Monoclinic Zn5CoO6 from first principles

This crystal was built from Mg5NiO6 (C2/m) by replacing Mg by Zn, then replacing Ni by Co.

Method
Structure relaxed by r2SCAN in a DFT program. Relaxed separately: the hybrid HSE06 and PBEsol.

Computing times, on virtual CPUs of a shared AMD EPYC server
Method | k-points | One run
r2SCAN | 7×7×6 | 2.5 min on 1 CPU
PBEsol | 7×7×6 | 2 min on 1 CPU
r2SCAN (second run) | 7×7×6 | 2.3 min on 1 CPU
HSE06 | 7×7×6 | 98 s on 8 CPUs
PBEsol+DMFT (w2dynamics) | 8×8×6 | not given
One run is the wall time to compute the 12-atom cell from scratch, at fixed geometry with those k-points, plus any analysis of its bands, orbitals and charges, which differs between methods. DMFT's k-points and times are for primitive cells, which can have fewer atoms, and one run covers its bands and all the iterations of its loop.

Bulk Zn5CoO6 was computed with parallel spins. At its relaxed geometry under PBEsol, the lower of two antiparallel starts ends about 15 meV per magnetic atom lower, so the moment, gap and stability given are not the ground state's.

Properties
Band gap (eV): r2SCAN gives 0.72, HSE06 gives 2.42, PBEsol gives 0.00
Formation energy (eV/atom): r2SCAN gives −1.446, HSE06 gives −1.423, PBEsol gives −1.197
Spin moment per atom (μB): r2SCAN gives 0.25, HSE06 gives 0.25, PBEsol gives 0.25
Volume per atom (Å³): r2SCAN gives 9.70, HSE06 gives 9.75, PBEsol gives 9.65

In r2SCAN the valence edge is mainly Co d; the conduction edge is mainly Zn s and O s. Dynamical mean-field theory (PBEsol+DMFT in w2dynamics; U = 8.1 eV and J = 0.88 eV on Co d; a static U of 8 eV on O p) describes the paramagnet at 600 K. Such results depend on U and J, and a gap is typically 0.6 eV off. The paramagnet is an insulator, whose gap is set by a wide band with few states. It has a gap of about 2.3 eV and unscreened d moments of up to 2.9 μB.

Stability
At 0 K, r2SCAN finds a vibration that is very soft or unstable.

Structure
The crystal is monoclinic (C2/m). Its primitive cell in fractional coordinates:
a, b, c = 5.22, 5.22, 5.221 Å; α, β, γ = 99.45°, 99.45°, 119.99°
O 0.2523 0.2523 0.7484
O 0.7477 0.7477 0.2516
O 0.0812 0.4144 0.249
O 0.9188 0.5856 0.751
O 0.5856 0.9188 0.751
O 0.4144 0.0812 0.249
Zn 0 0 0
Zn 0.6665 0.3335 0
Zn 0.3335 0.6665 0
Zn 0.8331 0.1669 0.5
Zn 0.1669 0.8331 0.5
Co 0.5 0.5 0.5